Relaxed structures: CsK3Cl4

In CsK3Cl4, a fraction x of the K atoms was replaced by Li. Every composition used one cell of 8 atoms with 3 of these sites, and the atoms and the lattice relaxed.

CsK3Cl4 (Cmmm), relaxed in r2SCAN (our DFT code):
{"group": "Cmmm", "cell": {"a": 9.218, "b": 12.986, "c": 4.568}, "sites": [["Cl", "4h", 0.2298, 0.5, 0.5], ["Cl", "4i", 0, 0.2595, 0], ["Cs", "2a", 0, 0, 0], ["K", "2b", 0, 0.5, 0], ["K", "4f", 0.25, 0.25, 0.5]]}

CsK3Cl4 (Cmmm), relaxed in r2SCAN+D3(BJ) (our DFT code):
{"group": "Cmmm", "cell": {"a": 9.15, "b": 12.88, "c": 4.527}, "sites": [["Cl", "4h", 0.2293, 0.5, 0.5], ["Cl", "4i", 0, 0.2598, 0], ["Cs", "2a", 0, 0, 0], ["K", "2b", 0, 0.5, 0], ["K", "4f", 0.25, 0.25, 0.5]]}

CsK3Cl4 (Cmmm), relaxed in HISS+SOC (our DFT code):
{"group": "Cmmm", "cell": {"a": 9.215, "b": 13.001, "c": 4.581}, "sites": [["Cl", "4h", 0.2315, 0.5, 0.5], ["Cl", "4i", 0, 0.2587, 0], ["Cs", "2a", 0, 0, 0], ["K", "2b", 0, 0.5, 0], ["K", "4f", 0.25, 0.25, 0.5]]}

CsK3Cl4 (Cmmm), relaxed in rev-vdW-DF2 (CP2K):
{"group": "Cmmm", "cell": {"a": 9.184, "b": 12.956, "c": 4.564}, "sites": [["Cl", "4h", 0.2295, 0.5, 0.5], ["Cl", "4i", 0, 0.2597, 0], ["Cs", "2a", 0, 0, 0], ["K", "2b", 0, 0.5, 0], ["K", "4f", 0.25, 0.25, 0.5]]}

CsK2LiCl4 (Cmmm), unstable to distortion according to a learned potential, relaxed in PBEsol (our DFT code):
{"group": "Cmmm", "cell": {"a": 8.788, "b": 12.165, "c": 4.286}, "sites": [["Cl", "4h", 0.2059, 0.5, 0.5], ["Cl", "4i", 0, 0.2786, 0], ["Cs", "2a", 0, 0, 0], ["K", "4f", 0.25, 0.25, 0.5], ["Li", "2b", 0, 0.5, 0]]}

CsK2LiCl4 (Cmmm), unstable to distortion according to a learned potential, relaxed in r2SCAN+D3(BJ) (our DFT code):
{"group": "Cmmm", "cell": {"a": 8.868, "b": 12.21, "c": 4.256}, "sites": [["Cl", "4h", 0.2036, 0.5, 0.5], ["Cl", "4i", 0, 0.2786, 0], ["Cs", "2a", 0, 0, 0], ["K", "4f", 0.25, 0.25, 0.5], ["Li", "2b", 0, 0.5, 0]]}

CsK2LiCl4 (Cmmm), unstable to distortion according to a learned potential, relaxed in HISS+SOC (our DFT code):
{"group": "Cmmm", "cell": {"a": 8.875, "b": 12.257, "c": 4.344}, "sites": [["Cl", "4h", 0.2074, 0.5, 0.5], ["Cl", "4i", 0, 0.2797, 0], ["Cs", "2a", 0, 0, 0], ["K", "4f", 0.25, 0.25, 0.5], ["Li", "2b", 0, 0.5, 0]]}

CsK2LiCl4 (Cmmm), unstable to distortion according to a learned potential, relaxed in HSE06 (VASP):
{"group": "Cmmm", "cell": {"a": 8.929, "b": 12.336, "c": 4.387}, "sites": [["Cl", "4h", 0.2084, 0.5, 0.5], ["Cl", "4i", 0, 0.2799, 0], ["Cs", "2a", 0, 0, 0], ["K", "4f", 0.25, 0.25, 0.5], ["Li", "2b", 0, 0.5, 0]]}

CsK2LiCl4 (Cmmm), unstable to distortion according to a learned potential, relaxed in rev-vdW-DF2 (CP2K):
{"group": "Cmmm", "cell": {"a": 8.875, "b": 12.291, "c": 4.313}, "sites": [["Cl", "4h", 0.2045, 0.5, 0.5], ["Cl", "4i", 0, 0.2778, 0], ["Cs", "2a", 0, 0, 0], ["K", "4f", 0.25, 0.25, 0.5], ["Li", "2b", 0, 0.5, 0]]}

CsKLi2Cl4 (Cmmm), unstable to distortion according to a learned potential, relaxed in PBEsol (our DFT code):
{"group": "Cmmm", "cell": {"a": 8.703, "b": 12.239, "c": 4.308}, "sites": [["Cl", "4h", 0.2294, 0.5, 0.5], ["Cl", "4i", 0, 0.2592, 0], ["Cs", "2a", 0, 0, 0], ["K", "2b", 0, 0.5, 0], ["Li", "4f", 0.25, 0.25, 0.5]]}

CsKLi2Cl4 (Cmmm), unstable to distortion according to a learned potential, relaxed in HISS+SOC (our DFT code):
{"group": "Cmmm", "cell": {"a": 8.791, "b": 12.368, "c": 4.355}, "sites": [["Cl", "4h", 0.2294, 0.5, 0.5], ["Cl", "4i", 0, 0.2592, 0], ["Cs", "2a", 0, 0, 0], ["K", "2b", 0, 0.5, 0], ["Li", "4f", 0.25, 0.25, 0.5]]}

CsKLi2Cl4 (Cmmm), unstable to distortion according to a learned potential, relaxed in HSE06 (VASP):
{"group": "Cmmm", "cell": {"a": 8.831, "b": 12.43, "c": 4.383}, "sites": [["Cl", "4h", 0.2299, 0.5, 0.5], ["Cl", "4i", 0, 0.259, 0], ["Cs", "2a", 0, 0, 0], ["K", "2b", 0, 0.5, 0], ["Li", "4f", 0.25, 0.25, 0.5]]}

CsLi3Cl4 (Cmmm), unstable to distortion according to a learned potential, relaxed in r2SCAN (our DFT code):
{"group": "Cmmm", "cell": {"a": 8.379, "b": 11.622, "c": 3.9}, "sites": [["Cl", "4h", 0.1975, 0.5, 0.5], ["Cl", "4i", 0, 0.2742, 0], ["Cs", "2a", 0, 0, 0], ["Li", "2b", 0, 0.5, 0], ["Li", "4f", 0.25, 0.25, 0.5]]}

CsLi3Cl4 (Cmmm), unstable to distortion according to a learned potential, relaxed in PBEsol (our DFT code):
{"group": "Cmmm", "cell": {"a": 8.261, "b": 11.426, "c": 3.862}, "sites": [["Cl", "4h", 0.1981, 0.5, 0.5], ["Cl", "4i", 0, 0.2748, 0], ["Cs", "2a", 0, 0, 0], ["Li", "2b", 0, 0.5, 0], ["Li", "4f", 0.25, 0.25, 0.5]]}

CsLi3Cl4 (Cmmm), unstable to distortion according to a learned potential, relaxed in r2SCAN+D3(BJ) (our DFT code):
{"group": "Cmmm", "cell": {"a": 8.331, "b": 11.512, "c": 3.858}, "sites": [["Cl", "4h", 0.1971, 0.5, 0.5], ["Cl", "4i", 0, 0.2747, 0], ["Cs", "2a", 0, 0, 0], ["Li", "2b", 0, 0.5, 0], ["Li", "4f", 0.25, 0.25, 0.5]]}

CsLi3Cl4 (Cmmm), unstable to distortion according to a learned potential, relaxed in HISS+SOC (our DFT code):
{"group": "Cmmm", "cell": {"a": 8.318, "b": 11.57, "c": 3.888}, "sites": [["Cl", "4h", 0.1978, 0.5, 0.5], ["Cl", "4i", 0, 0.2739, 0], ["Cs", "2a", 0, 0, 0], ["Li", "2b", 0, 0.5, 0], ["Li", "4f", 0.25, 0.25, 0.5]]}

CsLi3Cl4 (Cmmm), unstable to distortion according to a learned potential, relaxed in HSE06 (VASP):
{"group": "Cmmm", "cell": {"a": 8.347, "b": 11.64, "c": 3.919}, "sites": [["Cl", "4h", 0.198, 0.5, 0.5], ["Cl", "4i", 0, 0.2735, 0], ["Cs", "2a", 0, 0, 0], ["Li", "2b", 0, 0.5, 0], ["Li", "4f", 0.25, 0.25, 0.5]]}

CsLi3Cl4 (Cmmm), unstable to distortion according to a learned potential, relaxed in rev-vdW-DF2 (CP2K):
{"group": "Cmmm", "cell": {"a": 8.362, "b": 11.561, "c": 3.93}, "sites": [["Cl", "4h", 0.1979, 0.5, 0.5], ["Cl", "4i", 0, 0.2754, 0], ["Cs", "2a", 0, 0, 0], ["Li", "2b", 0, 0.5, 0], ["Li", "4f", 0.25, 0.25, 0.5]]}
